Crystal record: Ge4STe3 (Pm)

The starting structure is that of GeTe (Pnma), with 1/4 of the Te replaced by S in one ordered arrangement.

The geometry is from rev-vdW-DF2 (VASP, 500 eV cutoff) under symmetry constraints. Single-point runs followed with the hybrid HSE06 (PySCF) and r2SCAN (VASP).

Computing times, on virtual CPUs of a shared server
Method | k-points | One run
rev-vdW-DF2 (VASP) | 6×6×2 | not given
r2SCAN (VASP) | 6×6×2 | not given
HSE06 (PySCF) | 3×3×1 | 7.5 min on 1 CPU
One run is the wall time to compute the 8-atom cell from scratch, at fixed geometry with those k-points, plus any analysis of its bands, orbitals and charges, which differs between methods.

The HSE06 k-mesh misses a band edge, which was reached by a step of 0.51 eV along the rev-vdW-DF2 bands. Spin-orbit coupling is left out of the properties listed below, though the crystal holds Te. The formation energy's elemental references include the S8 molecule. In r2SCAN, the valence edge lies off the points of symmetry and was only roughly located, which at times puts the hole mass 10% or more off.

data_Ge4STe3
_symmetry_space_group_name_H-M 'Pm'
_symmetry_Int_Tables_number 6
_cell_length_a 4.309
_cell_length_b 4.116
_cell_length_c 11.911
_cell_angle_alpha 90
_cell_angle_beta 93.73
_cell_angle_gamma 90
loop_
_atom_site_label
_atom_site_fract_x
_atom_site_fract_y
_atom_site_fract_z
S1 0.1867 0.5 0.6406
Ge1 0.2899 0.5 0.3699
Ge2 0.243 0.5 0.8506
Ge3 0.8237 0 0.6242
Ge4 0.779 0 0.1182
Te1 0.2289 0.5 0.1327
Te2 0.7012 0 0.8793
Te3 0.7475 0 0.3844

Property | Method and value
Band gap (eV) | HSE06 gives 0.65, r2SCAN gives 0.32
Formation energy (eV/atom) | rev-vdW-DF2 gives −0.138
Volume per atom (Å³) | rev-vdW-DF2 gives 26.35
Harmonic-mean hole mass (m_e) | r2SCAN gives 0.09